Crystal record: VPdSi2 (P4/mmm)

This crystal was built from RuPdSi2 (P4/mmm; itself made from RuSi by substitution) by replacing Ru by V.

Structure relaxed by r2SCAN in our DFT code. Relaxed separately: PBEsol (our DFT code).

Computing times, on virtual CPUs of a shared AMD EPYC server
Method | k-points | One run
r2SCAN (our DFT code) | 13×13×6 | 24 s on 1 CPU
r2SCAN (VASP) | 13×13×6 | not given
PBEsol (our DFT code) | 13×13×6 | 14 s on 1 CPU
rSCAN (Quantum ESPRESSO) | 13×13×6 | not given
HSE06 (our DFT code) | 11×11×5 | 33 s on 2 CPUs
HSEsol (our DFT code) | 11×11×5 | 34 s on 2 CPUs
RPA@r2SCAN (VASP) | n/a | not given
One run is the wall time to compute the 4-atom cell from scratch, at fixed geometry with those k-points, plus any analysis of its bands, orbitals and charges, which differs between methods. The RPA's time for a cell covers about twenty starts of its program, on the primitive cell and several k-meshes, which count as one run.

A machine-learned potential finds that this structure, once disturbed, distorts and gains at least 141 meV per atom. The plasma energy is the unscreened one, from the bands' slopes on the Fermi surface, which was sampled on a fine grid of its own, and not on the k-mesh. It is not the plasmon's energy, which is shifted by transitions between bands. Among metals that have been measured, Drude fits to optical data mostly come within 10% of such values for simple and noble metals. They are up to about 40% lower for transition metals and their compounds, and lower still for strongly correlated ones. The mean over directions is a root mean square. The product ρλ of resistivity and mean free path follows from the Fermi surface alone, which was sampled on a fine grid of its own, and not on the k-mesh. It assumes one mean free path λ for all electrons, and gives neither ρ nor λ by itself. The smaller it is, the less resistivity a thin film's or wire's surfaces add. As a guide to real films it is rough: among metals that have been measured, fits to resistivity against thickness match it for some, and are larger for most, at times tenfold. The mean over directions is a harmonic one.

Tetragonal, P4/mmm (No. 123), with a = 3.023 Å, c = 5.792 Å
Si 2h (1/2, 1/2, 0.221)
V 1a (0, 0, 0)
Pd 1b (0, 0, 1/2)

At 0 K, PBEsol finds it unstable against strain, though SG4 in the program VASP finds no imaginary vibration at the zone centre. The RPA's numerical error is about 5 meV per atom in a crystal with a clear gap and 15 in one without, or at times three times that, so it doesn't resolve smaller differences. In RPA@r2SCAN (VASP), at the r2SCAN geometry, this crystal's formation energy from the elements is −0.198 eV/atom.

Method | Formation energy (eV/atom) | Volume per atom (Å³) | Drude plasma energy (mean over directions), in eV | Resistivity times mean free path, ρλ (mean over directions), in 10⁻¹⁶ Ω m²
r2SCAN | −0.236 | 13.24 | 5.89 | 8.3
PBEsol | −0.370 | 13.08 | 5.82 | 8.0

It has no band gap in r2SCAN, and the states at the Fermi level are mainly V d. It has none in HSE06 or HSEsol either.